Crystal record: Ca4N2ClI (R-3m)

The starting structure is a calculated one, made by putting other elements into a structure from the Materials Project or the Crystallography Open Database and relaxing it with the learned potential PET-OMat.

How was it computed?
HSE06: hybrid DFT (our DFT code), gave the structure
r2SCAN: meta-GGA DFT (our DFT code), relaxed for itself
DD-RSH-CAM+SOC: dielectric-dependent hybrid DFT (our DFT code), at the HSE06 geometry
SevenNet-l3i5: machine-learned potential, relaxed for itself

Computing times, on virtual CPUs of a shared AMD EPYC server
Method | k-points | One run
HSE06 (our DFT code) | 4×4×4 | 35 s on 2 CPUs
r2SCAN (our DFT code) | 7×7×7 | 47 s on 1 CPU
r2SCAN+D4 (our DFT code) | 7×7×7 | 37 s on 1 CPU
DD-RSH-CAM+SOC (our DFT code) | 4×4×4 | 3.2 min on 4 CPUs
SevenNet-l3i5 | n/a | under 1 s on 1 CPU
One run is the wall time to compute the 8-atom cell from scratch, at fixed geometry with those k-points, plus any analysis of its bands, orbitals and charges, which differs between methods. One run of DD-RSH-CAM+SOC (our DFT code) leaves out the run for its permittivity. Semilocal runs correct the energies, forces and stresses of HSE06 (our DFT code) for a coarse k-mesh, and a single run's time leaves them out.

The formation energy's elemental references include the I2 molecule. DD-RSH-CAM is a range-separated dielectric-dependent hybrid on PBE, with full exact exchange at short range and a share 1/ε∞ at long range. Its range is here the published mean, and isn't fitted. By the cell's electronic permittivity in r2SCAN, 1/ε∞ is 21.3%. The HSE06 k-mesh is coarse, which can put its gap about 0.05 eV off.

Where are the atoms?
Trigonal, R-3m (No. 166, hexagonal axes), with a = 3.728 Å, c = 41.671 Å
N 6c (0, 0, 0.2451)
Cl 3b (0, 0, 1/2)
Ca 6c (0, 0, 0.1171), 6c (0, 0, 0.3927)
I 3a (0, 0, 0)

What is known of its stability?
At 0 K, HSE06 finds no imaginary vibration at the zone centre.

What does the calculation predict?
Band gap (eV): HSE06 gives 3.38, r2SCAN gives 2.69, DD-RSH-CAM+SOC gives 3.79
Formation energy (eV/atom): HSE06 gives −1.425, r2SCAN gives −1.625, SevenNet-l3i5 gives −1.412
Volume per atom (Å³): HSE06 gives 20.90, r2SCAN gives 20.83, SevenNet-l3i5 gives 21.28
Bulk modulus (GPa): SevenNet-l3i5 gives 56
Harmonic-mean electron mass (m_e): r2SCAN gives 0.577
Harmonic-mean hole mass (m_e): r2SCAN gives 0.79
Shear modulus (GPa): SevenNet-l3i5 gives 29
Debye temperature from elasticity (K): SevenNet-l3i5 gives 347

In HSE06 the gap is indirect. LDA in the program VASP disagrees on the harmonic-mean hole mass, giving 0.50 m_e. Local-orbital PBEsol in the program CP2K disagrees on the harmonic-mean hole mass, giving 0.54 m_e.